Relaxed structures: SnGe3

One point defect at a time was put into SnGe3: Ge vacancy (site 2 of 9); Sn vacancy (next to 1 Ge and 3 Sn); Ge interstitial. The perfect cell has 36 atoms. Its lattice was held, and the atoms relaxed.

SnGe3 (P3m1), relaxed in PBEsol (GPAW):
{"group": "P3m1", "cell": {"a": 4.16, "c": 20.631}, "sites": [["Ge", "1a", 0, 0, 0.0197], ["Ge", "1a", 0, 0, 0.3705], ["Ge", "1a", 0, 0, 0.4904], ["Ge", "1b", "1/3", "2/3", 0.2136], ["Ge", "1b", "1/3", "2/3", 0.3335], ["Ge", "1c", "2/3", "1/3", 0.0566], ["Ge", "1c", "2/3", "1/3", 0.1766], ["Ge", "1c", "2/3", "1/3", 0.5273], ["Ge", "1c", "2/3", "1/3", 0.6468], ["Sn", "1a", 0, 0, 0.8918], ["Sn", "1b", "1/3", "2/3", 0.6936], ["Sn", "1b", "1/3", "2/3", 0.8295]]}

A neutral Ge vacancy (site 2 of 9) in SnGe3 (P3m1), 36-atom cell, relaxed in PBEsol (GPAW):
{"group": "P31m", "cell": {"a": 7.205, "c": 20.631}, "sites": [["Ge", "1a", 0, 0, 0.1532], ["Ge", "1a", 0, 0, 0.5256], ["Ge", "1a", 0, 0, 0.6467], ["Ge", "2b", "1/3", "2/3", 0.0523], ["Ge", "2b", "1/3", "2/3", 0.1724], ["Ge", "2b", "1/3", "2/3", 0.5265], ["Ge", "2b", "1/3", "2/3", 0.6472], ["Ge", "3c", 0, 0.3273, 0.206], ["Ge", "3c", 0, 0.3287, 0.3275], ["Ge", "3c", 0, 0.6647, 0.3661], ["Ge", "3c", 0, 0.6654, 0.4874], ["Ge", "3c", 0, 0.7058, 0.0346], ["Sn", "3c", 0, 0.3257, 0.8344], ["Sn", "3c", 0, 0.3336, 0.6964], ["Sn", "3c", 0, 0.6633, 0.9046]]}

A neutral Sn vacancy (next to 1 Ge and 3 Sn) in SnGe3 (P3m1), 36-atom cell, relaxed in PBEsol (GPAW):
{"group": "P31m", "cell": {"a": 7.205, "c": 20.631}, "sites": [["Ge", "1a", 0, 0, 0.3708], ["Ge", "1a", 0, 0, 0.4923], ["Ge", "1a", 0, 0, 0.9988], ["Ge", "2b", "1/3", "2/3", 0.017], ["Ge", "2b", "1/3", "2/3", 0.3702], ["Ge", "2b", "1/3", "2/3", 0.4911], ["Ge", "3c", 0, 0.3236, 0.0505], ["Ge", "3c", 0, 0.3315, 0.172], ["Ge", "3c", 0, 0.3316, 0.6508], ["Ge", "3c", 0, 0.3352, 0.5304], ["Ge", "3c", 0, 0.6661, 0.2106], ["Ge", "3c", 0, 0.6665, 0.3318], ["Sn", "2b", "1/3", "2/3", 0.8876], ["Sn", "3c", 0, 0.667, 0.7019], ["Sn", "3c", 0, 0.7476, 0.8399]]}

A neutral Ge interstitial in SnGe3 (P3m1), 36-atom cell, relaxed in PBEsol (GPAW) (doubtful: the cell, or its vacuum, may be too small for this result):
37
Lattice="0 7.2053 0 -6.2399 -3.6026 0 0 0 20.631" pbc="T T T"
Ge -4.334 0.1 0.295
Ge -0.083 0.1 0.489
Ge -2.208 3.624 0.489
Ge -2.207 -1.128 1.084
Ge -4.275 2.431 1.23
Ge -0.083 2.486 1.23
Ge -2.103 -1.187 3.579
Ge -6.215 -1.206 3.674
Ge -4.143 2.383 3.674
Ge -2.041 1.186 4.404
Ge -4.128 4.777 4.404
Ge -0.004 4.806 4.352
Ge -6.137 1.141 6.804
Ge -1.939 1.132 6.869
Ge -4.03 4.716 6.869
Ge -4.041 -0.069 7.513
Ge -6.1 3.495 7.635
Ge -1.917 3.535 7.635
Ge -3.928 -0.134 9.943
Ge -6.006 3.422 10.117
Ge -1.807 3.491 10.117
Ge -5.911 -1.389 10.844
Ge -3.833 2.211 10.844
Ge -1.907 5.905 10.932
Sn -6.009 1.068 12.821
Ge -5.097 -1.854 13.194
Ge -3.023 1.738 13.194
Ge -2.787 -0.793 13.291
Sn -0.932 2.611 14.798
Sn -4.807 3.104 14.798
Sn -1.287 5.547 15.448
Ge -4.319 0.092 15.969
Sn -2.024 1.049 17.137
Sn -4.001 4.831 17.137
Sn -5.306 0.662 18.426
Sn -6.065 3.43 18.518
Sn -1.843 3.537 18.518
